Relaxed structures: YScN2

In YScN2, one N atom in 24 (site 1 of 3) was replaced by C, P or S. All runs used one cell of 48 atoms, in which the atoms and the lattice relaxed.

YScN2 (C2), relaxed in HSEsol:
{"group": "C2", "cell": {"a": 5.72, "b": 9.899, "c": 5.716, "beta": 109.67}, "sites": [["N", "4c", 0.2424, 0.991, 0.7547], ["N", "4c", 0.2432, 0.8382, 0.2452], ["N", "4c", 0.2438, 0.172, 0.245], ["Sc", "2a", 0, 0.3318, 0], ["Sc", "2a", 0, 0.9958, 0], ["Sc", "2b", 0, 0.8361, 0.5], ["Y", "2a", 0, 0.6668, 0], ["Y", "2b", 0, 0.167, 0.5], ["Y", "2b", 0, 0.5, 0.5]]}

YScN2 (C2), relaxed in HSE06:
{"group": "C2", "cell": {"a": 5.758, "b": 9.964, "c": 5.753, "beta": 109.67}, "sites": [["N", "4c", 0.2425, 0.9911, 0.7546], ["N", "4c", 0.2433, 0.8381, 0.2453], ["N", "4c", 0.2439, 0.1719, 0.2451], ["Sc", "2a", 0, 0.3317, 0], ["Sc", "2a", 0, 0.9956, 0], ["Sc", "2b", 0, 0.8364, 0.5], ["Y", "2a", 0, 0.667, 0], ["Y", "2b", 0, 0.167, 0.5], ["Y", "2b", 0, 0.4999, 0.5]]}

C substituting for N (site 1 of 3) in YScN2 (C2), 1 in 24, relaxed in r2SCAN:
48
Lattice="-4.8294 5.0003 5.4476 -4.8309 -5.0018 5.4477 6.7403 5.002 5.4276" pbc="T T T"
Y -0.972 1.669 2.719
N -2.871 -1.613 4.107
N -0.067 -0.086 4.109
N -2.877 1.716 4.108
N 0.044 3.37 4.077
Sc -1.939 -0.041 5.447
Y 0.951 1.676 5.441
Sc -1.953 3.308 5.433
Sc 3.839 3.317 5.442
Sc 0.969 4.956 5.424
Sc -4.836 -1.678 5.456
Y -4.834 1.666 5.453
Sc -4.826 4.955 5.454
N -3.906 -3.278 6.772
N -1.001 -1.611 6.77
N -3.815 -0.087 6.78
N -1.004 1.699 6.769
N -3.914 3.379 6.778
N 1.923 3.371 6.761
C -0.913 4.9 6.761
N 4.862 4.915 6.764
Sc -2.912 -1.64 8.165
Y -5.8 -0.002 8.176
Y -0.016 -0.003 8.16
Y -2.906 1.675 8.164
Y 2.878 1.667 8.15
Sc -0.006 3.348 8.184
Sc -5.799 3.361 8.167
Y -2.922 5.001 8.18
Y 2.87 5.001 8.152
Y -0.008 6.683 8.172
N -7.791 -0.091 9.545
N -1.989 -0.085 9.542
N -4.808 1.734 9.537
N 0.972 1.723 9.542
N 0.985 8.387 9.543
N -1.919 3.377 9.563
N 0.905 4.91 9.558
N -1.918 6.724 9.559
Y -6.777 1.683 10.88
Y -0.983 1.669 10.885
Sc -3.879 3.315 10.889
Sc -0.986 4.956 10.881
N -2.922 1.734 12.225
N -0.045 3.385 12.211
N -2.86 4.915 12.218
N -0.044 6.72 12.215
Sc -1.955 3.364 13.596

C substituting for N (site 1 of 3) in YScN2 (C2), 1 in 24, relaxed in PBEsol:
48
Lattice="-4.7932 4.9628 5.4066 -4.7944 -4.9646 5.407 6.69 4.9643 5.3872" pbc="T T T"
Y -0.964 1.657 2.7
N 0.044 3.343 4.046
N -2.849 -1.603 4.076
N -0.065 -0.085 4.076
N -2.858 1.705 4.076
Sc -4.8 -1.664 5.416
Sc -1.924 -0.036 5.409
Y -4.798 1.652 5.414
Y 0.944 1.661 5.401
Sc -1.939 3.283 5.393
Sc 3.813 3.294 5.402
Sc -4.788 4.924 5.415
Sc 0.966 4.924 5.384
N -3.878 -3.258 6.717
N -0.993 -1.6 6.718
N -3.786 -0.087 6.728
N -0.998 1.684 6.715
N 1.907 3.346 6.71
N -3.883 3.353 6.726
C -0.908 4.864 6.71
N 4.825 4.878 6.712
Sc -2.889 -1.633 8.107
Y -5.756 -0.002 8.116
Y -0.015 -0.002 8.1
Y -2.883 1.663 8.103
Y 2.858 1.654 8.091
Sc -5.755 3.332 8.109
Sc -0.004 3.319 8.126
Y -2.901 4.964 8.121
Y 2.85 4.964 8.092
Y -0.007 6.635 8.112
N -7.732 -0.091 9.473
N -1.974 -0.085 9.471
N -4.774 1.72 9.465
N 0.964 1.711 9.469
N -1.905 3.351 9.491
N 0.898 4.873 9.485
N -1.905 6.673 9.485
N 0.977 8.322 9.471
Y -6.726 1.669 10.799
Y -0.975 1.655 10.804
Sc -3.848 3.293 10.809
Sc -0.977 4.924 10.801
N -2.902 1.717 12.128
N -0.044 3.358 12.118
N -2.84 4.877 12.125
N -0.045 6.667 12.119
Sc -1.938 3.335 13.498

C substituting for N (site 1 of 3) in YScN2 (C2), 1 in 24, relaxed in HSE06:
48
Lattice="-4.8159 4.987 5.4377 -4.8165 -4.9884 5.4384 6.7214 4.9877 5.4186" pbc="T T T"
Y -0.966 1.667 2.714
N -2.865 -1.611 4.1
N -0.067 -0.088 4.1
N -2.87 1.711 4.1
N 0.043 3.358 4.068
Sc -4.817 -1.671 5.446
Sc -1.93 -0.036 5.439
Y -4.819 1.663 5.443
Y 0.95 1.674 5.431
Sc -1.945 3.3 5.421
Sc 3.835 3.308 5.431
Sc -4.809 4.946 5.447
Sc 0.969 4.945 5.414
N -3.898 -3.277 6.755
N -1.003 -1.609 6.763
N -3.807 -0.09 6.768
N -1.005 1.686 6.752
N -3.907 3.368 6.769
N 1.911 3.361 6.754
C -0.915 4.885 6.752
N 4.846 4.899 6.753
Y -0.013 -0.001 8.146
Y -2.895 1.675 8.149
Y 2.873 1.664 8.137
Y 2.865 4.988 8.137
Sc -2.899 -1.634 8.152
Y -5.779 -0.001 8.162
Sc 0.001 3.343 8.176
Sc -5.779 3.355 8.154
Y -2.91 4.989 8.166
Y -0.006 6.667 8.159
N -7.773 -0.093 9.524
N -1.986 -0.087 9.525
N -4.796 1.727 9.518
N 0.966 1.719 9.521
N 0.904 4.894 9.543
N -1.914 6.703 9.543
N 0.976 8.362 9.528
N -1.919 3.365 9.55
Y -6.755 1.68 10.86
Y -0.978 1.666 10.867
Sc -3.862 3.307 10.869
Sc -0.981 4.946 10.864
N -2.917 1.723 12.199
N -0.05 3.373 12.194
N -2.853 4.899 12.198
N -0.047 6.697 12.189
Sc -1.944 3.359 13.573

P substituting for N (site 1 of 3) in YScN2 (C2), 1 in 24, relaxed in r2SCAN:
48
Lattice="-4.8591 5.0202 5.4926 -4.8765 -5.0386 5.494 6.7965 5.0404 5.4685" pbc="T T T"
Y -0.983 1.688 2.743
N 0.129 3.37 4.025
N -2.887 -1.628 4.092
N -0.086 -0.086 4.134
N -2.93 1.712 4.106
Sc -2.138 3.234 5.412
Sc -1.939 -0.019 5.51
Y 0.928 1.743 5.513
Sc 3.872 3.336 5.517
Sc -4.874 -1.673 5.56
N -3.948 -3.301 6.816
N -0.98 -1.633 6.807
N -3.856 -0.104 6.825
N -1.066 1.587 6.76
N -3.93 3.375 6.803
N 2.036 3.387 6.769
P -0.888 4.865 6.788
N 4.922 4.952 6.81
Sc -2.96 -1.66 8.235
Y -0.028 0.012 8.22
Y -2.918 1.699 8.215
Y 2.899 1.687 8.212
Y 2.887 5.033 8.223
Y -5.845 -0.01 8.275
Sc -5.853 3.381 8.254
Y -3.016 5.042 8.328
Y 0.016 6.81 8.299
Sc 0.035 3.327 8.487
N -7.864 -0.126 9.597
N -1.983 -0.071 9.598
N 0.976 1.724 9.623
N -4.833 1.753 9.581
N -1.893 3.384 9.643
N -1.925 6.743 9.639
N 1.015 8.444 9.618
N 0.934 4.919 9.656
Sc -3.738 -0.028 10.872
Y -6.875 1.768 10.933
Y -0.984 1.682 11.012
Sc -3.925 3.319 11.003
Sc -1.016 5.007 11.009
Y 1.893 6.691 10.987
Sc 1.924 10.017 10.974
N -2.938 1.736 12.299
N -0.035 3.403 12.317
N -2.876 4.943 12.307
N -0.046 6.731 12.3
Sc -1.978 3.397 13.702

P substituting for N (site 1 of 3) in YScN2 (C2), 1 in 24, relaxed in PBEsol:
48
Lattice="-4.8195 4.9791 5.4483 -4.8381 -4.9992 5.4504 6.7439 5.0006 5.4256" pbc="T T T"
Y -0.976 1.675 2.723
N 0.121 3.341 3.996
N -2.866 -1.616 4.06
N -0.085 -0.087 4.103
N -2.908 1.692 4.073
Sc -2.114 3.209 5.366
Sc -4.837 -1.66 5.512
Sc -1.93 -0.016 5.465
Y 0.922 1.728 5.47
Sc 3.843 3.316 5.472
Sc -4.83 4.945 5.464
N -1.053 1.58 6.71
N -3.895 3.348 6.75
N 2.015 3.358 6.719
P -0.879 4.824 6.733
N -3.916 -3.282 6.76
N -0.971 -1.622 6.754
N -3.823 -0.103 6.77
N 4.883 4.911 6.754
Y 2.878 1.675 8.149
Sc -2.933 -1.648 8.172
Y -5.8 -0.009 8.208
Y -0.025 0.013 8.157
Y -2.895 1.686 8.152
Sc -5.806 3.35 8.187
Y 2.861 4.995 8.158
Y 0.017 6.755 8.234
Y -2.992 5.001 8.261
Sc 0.038 3.289 8.408
N -7.798 -0.126 9.522
N -1.963 -0.074 9.521
N -4.792 1.731 9.51
N 1.012 8.374 9.541
N 0.973 1.704 9.552
N -1.876 3.356 9.563
N 0.927 4.88 9.577
N -1.91 6.687 9.561
Sc -3.71 -0.014 10.785
Y -6.82 1.751 10.848
Y -0.975 1.667 10.924
Sc -3.894 3.299 10.915
Sc -1.003 4.97 10.918
Y 1.881 6.64 10.901
N -2.918 1.714 12.196
N -0.032 3.375 12.217
N -2.853 4.901 12.206
N -0.044 6.676 12.201
Sc -1.961 3.365 13.594

P substituting for N (site 1 of 3) in YScN2 (C2), 1 in 24, relaxed in HSEsol:
48
Lattice="-4.8125 4.9751 5.4399 -4.8274 -4.9914 5.4417 6.7302 4.9923 5.4176" pbc="T T T"
Y -0.974 1.672 2.715
N 0.117 3.34 3.996
N -2.866 -1.607 4.061
N -0.086 -0.086 4.099
N -2.9 1.696 4.07
Sc -2.102 3.203 5.355
Sc -4.824 -1.657 5.499
Sc -1.923 -0.021 5.455
Y 0.923 1.721 5.459
Sc 3.838 3.307 5.462
Sc -4.819 4.935 5.451
N -0.978 -1.616 6.749
N -1.048 1.586 6.705
N -3.896 3.346 6.744
N 2.004 3.353 6.713
P -0.883 4.828 6.728
N 4.87 4.903 6.748
N -3.908 -3.272 6.752
N -3.816 -0.101 6.761
Y -0.024 0.011 8.141
Y -2.889 1.684 8.136
Y 2.873 1.669 8.132
Y 2.857 4.987 8.142
Sc -2.924 -1.647 8.152
Y -5.786 -0.009 8.193
Sc -5.794 3.347 8.167
Y -2.99 4.995 8.247
Y 0.018 6.747 8.222
Sc 0.039 3.284 8.389
N -7.787 -0.122 9.507
N -1.962 -0.074 9.51
N -4.785 1.734 9.494
N 0.97 1.708 9.535
N 1.003 8.367 9.531
N -1.88 3.352 9.553
N 0.92 4.873 9.567
N -1.906 6.682 9.55
Sc -3.706 -0.027 10.764
Y -6.806 1.751 10.825
Y -0.973 1.664 10.905
Sc -3.882 3.29 10.895
Sc -1.001 4.959 10.896
Y 1.878 6.63 10.882
N -2.908 1.724 12.187
N -0.037 3.372 12.201
N -2.85 4.896 12.191
N -0.043 6.675 12.188
Sc -1.955 3.363 13.568

P substituting for N (site 1 of 3) in YScN2 (C2), 1 in 24, relaxed in HSE06:
48
Lattice="-4.8455 5.0085 5.4772 -4.8605 -5.0248 5.479 6.7761 5.0258 5.4545" pbc="T T T"
Y -0.979 1.683 2.732
N 0.123 3.363 4.02
N -2.884 -1.62 4.088
N -0.084 -0.085 4.124
N -2.919 1.708 4.099
Sc -2.125 3.225 5.392
Sc -4.856 -1.668 5.539
Sc -1.932 -0.021 5.493
Y 0.928 1.734 5.496
Sc 3.862 3.325 5.5
N -1.058 1.589 6.748
N -3.934 -3.288 6.802
N -0.982 -1.628 6.794
N -3.845 -0.102 6.808
N -3.923 3.368 6.788
N 2.023 3.376 6.756
P -0.889 4.859 6.773
N 4.905 4.939 6.795
Sc -2.949 -1.657 8.206
Y -5.826 -0.01 8.249
Y -0.028 0.01 8.196
Y -2.909 1.695 8.19
Y 2.893 1.68 8.187
Sc -5.834 3.371 8.224
Y 2.879 5.019 8.198
Y -3.008 5.029 8.303
Y 0.016 6.792 8.276
Sc 0.038 3.313 8.456
N -7.842 -0.122 9.572
N -1.978 -0.071 9.576
N -4.818 1.748 9.557
N 0.974 1.722 9.598
N -1.892 3.375 9.62
N 0.929 4.906 9.633
N -1.918 6.725 9.617
N 1.006 8.422 9.597
Sc -3.729 -0.033 10.836
Y -6.852 1.764 10.899
Sc 1.92 9.988 10.94
Y -0.981 1.676 10.98
Sc -3.909 3.309 10.969
Sc -1.012 4.991 10.973
Y 1.889 6.673 10.956
N -2.925 1.738 12.273
N -0.038 3.394 12.287
N -2.869 4.931 12.276
N -0.043 6.719 12.272
Sc -1.969 3.387 13.657

S substituting for N (site 1 of 3) in YScN2 (C2), 1 in 24, relaxed in r2SCAN:
48
Lattice="-4.8462 5.0185 5.4773 -4.8536 -5.0275 5.4789 6.7755 5.0271 5.4614" pbc="T T T"
Y -0.979 1.683 2.723
N -2.888 -1.614 4.11
N -0.078 -0.087 4.132
N -2.902 1.71 4.121
N 0.074 3.386 4.078
Sc -2.086 3.22 5.367
Sc -4.846 -1.667 5.522
Sc -1.936 -0.02 5.482
Y 0.941 1.718 5.491
Sc 3.874 3.333 5.499
Sc -4.842 4.969 5.479
N -3.911 -3.293 6.816
N -0.994 -1.636 6.811
N -3.843 -0.097 6.813
N -1.036 1.646 6.773
N -3.911 3.385 6.798
N 1.966 3.386 6.788
S -0.899 4.884 6.791
N 4.895 4.938 6.808
Sc -2.931 -1.663 8.195
Y -5.816 -0.004 8.233
Y -0.017 0.009 8.198
Y -2.905 1.697 8.189
Y 2.9 1.675 8.186
Sc -5.839 3.378 8.202
Y 2.882 5.025 8.196
Y -3.025 5.031 8.308
Y 0.027 6.809 8.291
Sc 0.065 3.286 8.424
N -7.826 -0.111 9.598
N -1.984 -0.078 9.589
N -4.812 1.723 9.601
N 0.976 1.731 9.602
N -1.891 3.387 9.608
N 0.917 4.917 9.619
N -1.918 6.729 9.612
N 0.988 8.433 9.613
Sc -3.727 -0.033 10.82
Y -6.848 1.777 10.887
Y -0.974 1.677 10.974
Sc -3.904 3.309 10.968
Sc -1.003 4.989 10.955
Y 1.902 6.683 10.958
N -2.936 1.736 12.285
N -0.044 3.396 12.295
N -2.862 4.933 12.29
N -0.035 6.751 12.289
Sc -1.954 3.394 13.644

S substituting for N (site 1 of 3) in YScN2 (C2), 1 in 24, relaxed in PBEsol:
48
Lattice="-4.8096 4.9789 5.4348 -4.8167 -4.9878 5.4367 6.7226 4.9872 5.4177" pbc="T T T"
Y -0.974 1.669 2.704
N -2.867 -1.6 4.079
N -0.079 -0.086 4.102
N -2.882 1.694 4.088
N 0.068 3.36 4.05
Sc -2.063 3.199 5.328
Sc -1.926 -0.018 5.438
Y 0.933 1.7 5.446
Sc -4.805 4.937 5.439
Sc -4.811 -1.655 5.476
Sc 3.844 3.309 5.452
N -1.025 1.64 6.725
N -3.88 3.358 6.746
N 1.945 3.359 6.736
S -0.893 4.846 6.739
N -3.882 -3.269 6.763
N -0.988 -1.623 6.758
N -3.813 -0.095 6.76
N 4.856 4.899 6.753
Sc -2.906 -1.652 8.133
Y -0.015 0.009 8.135
Y -2.884 1.682 8.127
Y 2.877 1.662 8.122
Sc -5.795 3.347 8.139
Y 2.857 4.986 8.13
Y -5.773 -0.002 8.167
Y -2.999 4.991 8.239
Y 0.025 6.751 8.224
Sc 0.06 3.254 8.345
N -7.764 -0.109 9.525
N -1.967 -0.078 9.513
N -4.777 1.707 9.528
N 0.972 1.712 9.532
N -1.88 3.36 9.533
N 0.909 4.88 9.542
N -1.906 6.677 9.537
N 0.98 8.367 9.539
Sc -3.705 -0.027 10.74
Y -6.795 1.758 10.805
Y -0.967 1.661 10.886
Sc -3.874 3.288 10.881
Sc -0.994 4.952 10.868
Y 1.888 6.63 10.871
N -2.916 1.72 12.187
N -0.045 3.368 12.197
N -2.842 4.895 12.193
N -0.036 6.698 12.192
Sc -1.941 3.361 13.541

S substituting for N (site 1 of 3) in YScN2 (C2), 1 in 24, relaxed in HSE06:
48
Lattice="-4.8328 5.0054 5.462 -4.84 -5.0141 5.4636 6.7556 5.0137 5.4452" pbc="T T T"
Y -0.977 1.679 2.715
N -2.88 -1.61 4.099
N -0.077 -0.088 4.12
N -2.894 1.707 4.109
N 0.071 3.377 4.069
Sc -2.078 3.21 5.352
Sc -4.833 -1.662 5.506
Sc -1.931 -0.021 5.467
Y 0.938 1.713 5.475
Sc 3.863 3.324 5.482
Sc -4.828 4.958 5.464
N -3.9 -3.285 6.797
N -0.993 -1.631 6.792
N -3.831 -0.097 6.794
N -1.032 1.647 6.756
N -3.9 3.376 6.78
N 1.956 3.378 6.77
S -0.898 4.874 6.772
N 4.881 4.924 6.788
Sc -2.922 -1.659 8.171
Y -5.799 -0.003 8.21
Y -0.018 0.008 8.174
Y -2.897 1.693 8.165
Y 2.892 1.67 8.161
Sc -5.822 3.369 8.177
Y 2.873 5.011 8.173
Y -3.018 5.018 8.284
Y 0.027 6.791 8.269
Sc 0.063 3.275 8.397
N -7.804 -0.11 9.571
N -1.979 -0.079 9.563
N -4.799 1.717 9.575
N 0.973 1.727 9.574
N -1.886 3.378 9.58
N 0.913 4.904 9.592
N -1.912 6.712 9.584
N 0.984 8.411 9.584
Sc -3.716 -0.032 10.79
Y -0.972 1.673 10.942
Y -6.83 1.773 10.856
Sc -3.892 3.3 10.937
Sc -1 4.975 10.922
Y 1.896 6.665 10.927
N -2.93 1.729 12.249
N -0.045 3.387 12.26
N -2.857 4.92 12.255
N -0.036 6.734 12.255
Sc -1.949 3.386 13.606
